Computed properties of Bi3GaS3Te3 (Pm)

Bi3GaS3Te3 was built from Bi3SbS3Te3 (Pm; itself made from Bi2Te3 by substitution) by replacing Sb by Ga.

r2SCAN+rVV10: meta-GGA DFT (VASP), gave the structure
HSE06: hybrid DFT (VASP), at the r2SCAN+rVV10 geometry
rev-vdW-DF2: plane-wave DFT (VASP), relaxed for itself

Computing times, on virtual CPUs of a shared AMD EPYC server
Method | k-points | One run
r2SCAN+rVV10 (VASP) | 4×7×3 | 3.8 min on 8 CPUs
rev-vdW-DF2 (VASP) | 4×7×3 | 2.4 min on 8 CPUs
HSE06 (VASP) | 2×4×2 | 3.3 min on 16 CPUs
One run is the wall time to compute the 10-atom cell from scratch, at fixed geometry with those k-points, plus any analysis of its bands, orbitals and charges, which differs between methods.

Spin-orbit coupling is left out of the properties listed below, though the crystal holds Bi and Te. The formation energy's elemental references include the S8 molecule.

data_Bi3GaS3Te3
_symmetry_space_group_name_H-M 'Pm'
_symmetry_Int_Tables_number 6
_cell_length_a 7.129
_cell_length_b 4.118
_cell_length_c 10.627
_cell_angle_alpha 90
_cell_angle_beta 107.19
_cell_angle_gamma 90
loop_
_atom_site_label
_atom_site_fract_x
_atom_site_fract_y
_atom_site_fract_z
S1 0.0822 0 0.0379
S2 0.2752 0.5 0.3344
S3 0.5262 0.5 0.9761
Ga1 0.3356 0 0.2333
Te1 0.7279 0 0.3226
Te2 0.2152 0 0.6477
Te3 0.7168 0.5 0.6342
Bi1 0.6222 0 0.8188
Bi2 0.1248 0.5 0.8281
Bi3 0.8739 0.5 0.1669

Property | Method and value
Band gap (eV) | r2SCAN+rVV10 gives 0.70, HSE06 gives 1.07, rev-vdW-DF2 gives 0.42
Formation energy (eV/atom) | r2SCAN+rVV10 gives −0.374, rev-vdW-DF2 gives −0.341
Volume per atom (Å³) | r2SCAN+rVV10 gives 29.81, rev-vdW-DF2 gives 29.54
Harmonic-mean electron mass (m_e) | r2SCAN+rVV10 gives 0.276, rev-vdW-DF2 gives 0.241

In r2SCAN+rVV10 the gap is indirect; the valence edge is mainly Te p and S p.